Relaxed structures: Pt2NiZn

In Pt2NiZn, one Ni atom in 8 was replaced by Mn or Au. All runs used one cell of 32 atoms, in which the atoms and the lattice relaxed.

Pt2NiZn (P4/mmm), relaxed in PBEsol:
{"group": "P4/mmm", "cell": {"a": 3.89, "c": 3.525}, "sites": [["Ni", "1a", 0, 0, 0], ["Pt", "2e", 0, 0.5, 0.5], ["Zn", "1c", 0.5, 0.5, 0]]}

Mn substituting for Ni in Pt2NiZn (P4/mmm), 1 in 8, spin-polarized, relaxed in PBEsol (doubtful):
{"group": "I4/mmm", "cell": {"a": 7.791, "c": 14.164}, "sites": [["Mn", "2a", 0, 0, 0], ["Ni", "2b", 0, 0, 0.5], ["Ni", "4c", 0, 0.5, 0], ["Ni", "4d", 0, 0.5, 0.25], ["Ni", "4e", 0, 0, 0.2494], ["Pt", "16n", 0, 0.2498, 0.3741], ["Pt", "16n", 0, 0.2509, 0.1245], ["Zn", "8f", 0.25, 0.25, 0.25], ["Zn", "8h", 0.2458, 0.2458, 0.5]]}

Au substituting for Ni in Pt2NiZn (P4/mmm), 1 in 8, spin-polarized, relaxed in PBEsol:
{"group": "I4/mmm", "cell": {"a": 7.799, "c": 14.298}, "sites": [["Au", "2a", 0, 0, 0], ["Ni", "2b", 0, 0, 0.5], ["Ni", "4c", 0, 0.5, 0], ["Ni", "4d", 0, 0.5, 0.25], ["Ni", "4e", 0, 0, 0.2508], ["Pt", "16n", 0, 0.2489, 0.3752], ["Pt", "16n", 0, 0.2551, 0.1295], ["Zn", "8f", 0.25, 0.25, 0.25], ["Zn", "8h", 0.2479, 0.2479, 0.5]]}
